Relaxed structures: C14H8Se2

In C14H8Se2, every Se atom was replaced by S or Te. Each began in the structure of C14H8Se2, and the atoms and the lattice relaxed within its symmetry.

C14H8Se2 (P21/c), relaxed in r2SCAN+D4:
{"group": "P2_1/c", "cell": {"a": 11.867, "b": 6.026, "c": 8.185, "beta": 108.22}, "sites": [["C", "4e", 0.0266, 0.5895, 0.9751], ["C", "4e", 0.1529, 0.5868, 0.0224], ["C", "4e", 0.202, 0.1056, 0.6174], ["C", "4e", 0.2295, 0.7398, 0.9829], ["C", "4e", 0.3233, 0.1451, 0.6716], ["C", "4e", 0.3504, 0.6992, 0.0357], ["C", "4e", 0.3972, 0.5077, 0.1294], ["H", "4e", 0.1938, 0.6121, 0.4101], ["H", "4e", 0.3591, 0.2067, 0.2442], ["H", "4e", 0.4091, 0.6837, 0.5027], ["H", "4e", 0.4917, 0.0242, 0.6685], ["Se", "4e", 0.0855, 0.2049, 0.1527]]}

C14H8S2 (P21/c), relaxed in r2SCAN+D4:
{"group": "P2_1/c", "cell": {"a": 11.731, "b": 5.864, "c": 7.901, "beta": 106.27}, "sites": [["C", "4e", 0.0251, 0.5951, 0.9733], ["C", "4e", 0.1514, 0.5898, 0.0183], ["C", "4e", 0.1941, 0.1147, 0.6103], ["C", "4e", 0.2328, 0.7445, 0.9836], ["C", "4e", 0.3149, 0.1634, 0.6676], ["C", "4e", 0.3529, 0.6944, 0.0392], ["C", "4e", 0.3937, 0.0077, 0.6308], ["H", "4e", 0.2018, 0.5989, 0.4132], ["H", "4e", 0.3458, 0.1802, 0.2386], ["H", "4e", 0.4158, 0.687, 0.5106], ["H", "4e", 0.4879, 0.0448, 0.6726], ["S", "4e", 0.0806, 0.2117, 0.1387]]}

C14H8Te2 (P21/c), relaxed in rVV10 (doubtful: two programs disagree under rVV10):
{"group": "P2_1/c", "cell": {"a": 11.994, "b": 6.398, "c": 8.51, "beta": 110.01}, "sites": [["C", "4e", 0.0286, 0.5832, 0.9783], ["C", "4e", 0.1561, 0.5861, 0.0288], ["C", "4e", 0.2148, 0.0879, 0.6276], ["C", "4e", 0.2259, 0.7364, 0.9831], ["C", "4e", 0.3379, 0.1107, 0.6775], ["C", "4e", 0.3485, 0.7114, 0.0313], ["C", "4e", 0.4045, 0.5379, 0.1281], ["H", "4e", 0.1833, 0.6295, 0.4068], ["H", "4e", 0.3815, 0.245, 0.7517], ["H", "4e", 0.4007, 0.674, 0.4914], ["H", "4e", 0.5, 0.0155, 0.3367], ["Te", "4e", 0.0946, 0.1972, 0.1692]]}

C14H8Te2 (P21/c), relaxed in r2SCAN+D4:
{"group": "P2_1/c", "cell": {"a": 11.973, "b": 6.412, "c": 8.627, "beta": 109.56}, "sites": [["C", "4e", 0.0281, 0.582, 0.9771], ["C", "4e", 0.1548, 0.5843, 0.0255], ["C", "4e", 0.2126, 0.0875, 0.6231], ["C", "4e", 0.2243, 0.7328, 0.9798], ["C", "4e", 0.3349, 0.11, 0.6716], ["C", "4e", 0.346, 0.7084, 0.0273], ["C", "4e", 0.4013, 0.537, 0.1227], ["H", "4e", 0.182, 0.6348, 0.4048], ["H", "4e", 0.378, 0.2426, 0.7448], ["H", "4e", 0.3982, 0.678, 0.4883], ["H", "4e", 0.4962, 0.5154, 0.1572], ["Te", "4e", 0.0935, 0.2047, 0.1679]]}

C14H8Te2 (P21/c), relaxed in HSE06+D3(BJ):
{"group": "P2_1/c", "cell": {"a": 11.945, "b": 6.306, "c": 8.459, "beta": 108.76}, "sites": [["C", "4e", 0.0279, 0.5842, 0.9775], ["C", "4e", 0.1545, 0.5867, 0.0259], ["C", "4e", 0.2113, 0.0891, 0.6223], ["C", "4e", 0.2243, 0.7386, 0.9808], ["C", "4e", 0.3332, 0.1115, 0.671], ["C", "4e", 0.3455, 0.7142, 0.0283], ["C", "4e", 0.3999, 0.5393, 0.1232], ["H", "4e", 0.1828, 0.626, 0.406], ["H", "4e", 0.3756, 0.2474, 0.7438], ["H", "4e", 0.3979, 0.6694, 0.4896], ["H", "4e", 0.4947, 0.518, 0.1581], ["Te", "4e", 0.0923, 0.198, 0.1653]]}

C14H8S2 (P21/c), held on the lattice of C14H8Se2, relaxed in r2SCAN+D3(BJ) (doubtful: two programs disagree under rVV10):
{"group": "P2_1/c", "cell": {"a": 11.835, "b": 5.995, "c": 8.168, "beta": 107.85}, "sites": [["C", "4e", 0.0243, 0.5925, 0.9728], ["C", "4e", 0.1505, 0.5877, 0.0173], ["C", "4e", 0.1949, 0.1109, 0.6094], ["C", "4e", 0.2304, 0.7387, 0.9822], ["C", "4e", 0.3159, 0.1578, 0.6655], ["C", "4e", 0.3506, 0.6905, 0.0373], ["C", "4e", 0.3931, 0.0062, 0.6283], ["H", "4e", 0.198, 0.6092, 0.412], ["H", "4e", 0.3481, 0.1901, 0.2359], ["H", "4e", 0.4124, 0.6939, 0.5088], ["H", "4e", 0.4873, 0.0421, 0.6695], ["S", "4e", 0.0829, 0.2196, 0.1387]]}

C14H8S2 (P21/c), held on the lattice of C14H8Se2, relaxed in rVV10 (doubtful: two programs disagree under rVV10):
{"group": "P2_1/c", "cell": {"a": 11.9, "b": 6.033, "c": 8.083, "beta": 108.57}, "sites": [["C", "4e", 0.0242, 0.5928, 0.9734], ["C", "4e", 0.1508, 0.5878, 0.0182], ["C", "4e", 0.1962, 0.1119, 0.6102], ["C", "4e", 0.2304, 0.7396, 0.9832], ["C", "4e", 0.3177, 0.159, 0.6666], ["C", "4e", 0.3512, 0.6911, 0.0381], ["C", "4e", 0.3946, 0.0066, 0.6293], ["H", "4e", 0.1973, 0.6073, 0.4129], ["H", "4e", 0.3508, 0.1881, 0.2371], ["H", "4e", 0.4126, 0.6928, 0.509], ["H", "4e", 0.4893, 0.0427, 0.6706], ["S", "4e", 0.084, 0.2164, 0.1383]]}

C14H8S2 (P21/c), held on the lattice of C14H8Se2, relaxed in r2SCAN+D4:
{"group": "P2_1/c", "cell": {"a": 11.858, "b": 6.01, "c": 8.204, "beta": 107.94}, "sites": [["C", "4e", 0.0242, 0.5919, 0.9727], ["C", "4e", 0.1501, 0.5872, 0.0169], ["C", "4e", 0.1945, 0.1104, 0.6092], ["C", "4e", 0.2297, 0.7376, 0.9817], ["C", "4e", 0.3153, 0.1569, 0.6654], ["C", "4e", 0.3497, 0.6897, 0.0367], ["C", "4e", 0.3923, 0.006, 0.6279], ["H", "4e", 0.1972, 0.611, 0.4113], ["H", "4e", 0.3477, 0.1917, 0.236], ["H", "4e", 0.4114, 0.6951, 0.508], ["H", "4e", 0.4864, 0.0416, 0.6691], ["S", "4e", 0.0828, 0.221, 0.1388]]}

C14H8S2 (P21/c), held on the lattice of C14H8Se2, relaxed in HSE06+D3(BJ):
{"group": "P2_1/c", "cell": {"a": 11.856, "b": 5.984, "c": 8.119, "beta": 107.61}, "sites": [["C", "4e", 0.024, 0.5922, 0.9725], ["C", "4e", 0.1499, 0.587, 0.0168], ["C", "4e", 0.1937, 0.1112, 0.609], ["C", "4e", 0.2295, 0.7377, 0.9814], ["C", "4e", 0.3141, 0.1579, 0.6654], ["C", "4e", 0.3489, 0.6897, 0.0365], ["C", "4e", 0.391, 0.0066, 0.628], ["H", "4e", 0.1974, 0.6101, 0.4107], ["H", "4e", 0.3462, 0.1901, 0.2363], ["H", "4e", 0.4106, 0.6946, 0.5075], ["H", "4e", 0.4849, 0.0422, 0.6696], ["S", "4e", 0.0822, 0.2197, 0.1385]]}
